Relaxed structures: Ga4Al2N5P

One point defect at a time was put into Ga4Al2N5P: N vacancy (site 5 of 5); Al vacancy (site 2 of 2); Ga vacancy (site 3 of 4). The perfect cell has 36 atoms. Its lattice was held, and the atoms relaxed.

A neutral N vacancy (site 5 of 5) in Ga4Al2N5P (P3m1), 36-atom cell, relaxed in PBE (Quantum ESPRESSO):
{"group": "P31m", "cell": {"a": 5.688, "c": 16.275}, "sites": [["Al", "1a", 0, 0, 0.9906], ["Al", "2b", "1/3", "2/3", 0.9905], ["Al", "3c", 0, 0.3491, 0.8386], ["Ga", "1a", 0, 0, 0.3066], ["Ga", "1a", 0, 0, 0.7038], ["Ga", "2b", "1/3", "2/3", 0.3087], ["Ga", "2b", "1/3", "2/3", 0.6841], ["Ga", "3c", 0, 0.3281, 0.529], ["Ga", "3c", 0, 0.3336, 0.1471], ["N", "1a", 0, 0, 0.1082], ["N", "2b", "1/3", "2/3", 0.1078], ["N", "2b", "1/3", "2/3", 0.8067], ["N", "3c", 0, 0.3291, 0.6502], ["N", "3c", 0, 0.3314, 0.956], ["N", "3c", 0, 0.3339, 0.2695], ["P", "1a", 0, 0, 0.4531], ["P", "2b", "1/3", "2/3", 0.4567]]}

A neutral Al vacancy (site 2 of 2) in Ga4Al2N5P (P3m1), 36-atom cell, relaxed in PBE (Quantum ESPRESSO):
{"group": "P31m", "cell": {"a": 5.688, "c": 16.275}, "sites": [["Al", "2b", "1/3", "2/3", 0.9937], ["Al", "3c", 0, 0.34, 0.8444], ["Ga", "1a", 0, 0, 0.2728], ["Ga", "1a", 0, 0, 0.6931], ["Ga", "2b", "1/3", "2/3", 0.3049], ["Ga", "2b", "1/3", "2/3", 0.6871], ["Ga", "3c", 0, 0.32, 0.5305], ["Ga", "3c", 0, 0.3402, 0.1441], ["N", "1a", 0, 0, 0.1433], ["N", "1a", 0, 0, 0.8127], ["N", "2b", "1/3", "2/3", 0.1112], ["N", "2b", "1/3", "2/3", 0.8038], ["N", "3c", 0, 0.3293, 0.6479], ["N", "3c", 0, 0.3472, 0.2718], ["N", "3c", 0, 0.4127, 0.9543], ["P", "1a", 0, 0, 0.4448], ["P", "2b", "1/3", "2/3", 0.4554]]}

A neutral Ga vacancy (site 3 of 4) in Ga4Al2N5P (P3m1), 36-atom cell, relaxed in PBE (Quantum ESPRESSO):
{"group": "P31m", "cell": {"a": 5.688, "c": 16.275}, "sites": [["Al", "1a", 0, 0, 0.8376], ["Al", "2b", "1/3", "2/3", 0.841], ["Al", "3c", 0, 0.6668, 0.9908], ["Ga", "1a", 0, 0, 0.1461], ["Ga", "2b", "1/3", "2/3", 0.1475], ["Ga", "2b", "1/3", "2/3", 0.5259], ["Ga", "3c", 0, 0.67, 0.3087], ["Ga", "3c", 0, 0.675, 0.6844], ["N", "1a", 0, 0, 0.2679], ["N", "1a", 0, 0, 0.6547], ["N", "1a", 0, 0, 0.9574], ["N", "2b", "1/3", "2/3", 0.2724], ["N", "2b", "1/3", "2/3", 0.645], ["N", "2b", "1/3", "2/3", 0.959], ["N", "3c", 0, 0.6618, 0.8082], ["N", "3c", 0, 0.6659, 0.1098], ["P", "3c", 0, 0.7485, 0.4575]]}
